Relaxed structures: TaTiW2

The amount of Bi in TaTiW2 was varied, by putting it in place of one W atom in cells of 32, 16 and 8 atoms. In each cell the atoms and the lattice relaxed.

Bi substituting for W in TaTiW2 (P2/m), 6.25% Bi, relaxed in PBEsol:
32
Lattice="4.6943 4.49 5.2225 -4.6943 4.49 -5.2225 -6.4543 4.49 5.2292" pbc="T T T"
Ti -3.786 4.39 -2.56
W -1.89 2.245 -1.331
W -7.436 6.735 -1.346
W -4.667 6.735 -1.31
W -1.815 6.735 -1.198
Ta -8.317 8.901 -0.055
Ta -5.56 4.497 -0.008
Ta -2.775 4.493 -0.005
W -1.02 2.245 1.313
W -6.471 6.735 1.316
W -3.7 6.735 1.322
W -0.911 6.735 1.34
Ti -4.637 4.492 2.612
Ti -1.853 4.486 2.616
Ti -7.4 8.968 2.627
Ti -4.637 8.978 2.612
Ti -1.853 8.984 2.616
Ti 0.908 4.59 2.662
W -5.584 6.735 3.822
W -2.766 6.735 3.894
W 0.009 6.735 3.907
W -5.535 11.225 3.913
Ta -6.448 4.495 5.234
Ta -0.866 4.483 5.215
Ta 1.919 4.487 5.218
Ta -6.448 8.975 5.234
Ta -3.622 9.059 5.168
W 0.987 6.735 6.533
W -4.564 11.225 6.549
Bi -4.595 6.735 6.585
W -1.687 6.735 6.553
Ti -2.706 8.992 7.85

Bi substituting for W in TaTiW2 (P2/m), 12.5% Bi, relaxed in PBEsol:
16
Lattice="-0.8797 4.5022 5.2657 -0.8797 -4.5022 5.2657 4.7263 0 5.268" pbc="T T T"
Ti 0.901 -0.105 2.681
W 0.009 -2.251 3.875
W 0.013 2.251 3.924
Ta 1.981 0.087 5.201
Ta -0.86 -0.004 5.26
Bi 0.988 -2.251 6.614
W 1.006 2.251 6.597
Ti 2.88 0.006 7.916
Ti 0.022 0.105 7.946
W 1.979 2.251 9.214
W 1.991 -2.251 9.261
Ta 1.102 -0.087 10.467
Ta -1.739 0.004 10.526
W 3.019 2.251 11.84
W 2.835 -2.251 11.888
Ti 2.001 -0.006 13.182

Bi substituting for W in TaTiW2 (P2/m), 25% Bi, relaxed in PBEsol:
8
Lattice="2.8419 4.4694 -0.0579 2.8419 -4.4694 -0.0579 -1.8386 0 -5.3357" pbc="T T T"
W 2.874 2.235 -4.101
Bi 2.857 -2.235 -4.015
Ti 4.69 -0.086 -2.734
Ti 1.848 0.086 -2.676
W 3.791 2.235 -1.45
W 0.998 2.235 -1.346
Ta 2.922 -0.054 -0.132
Ta 0.08 0.054 -0.074
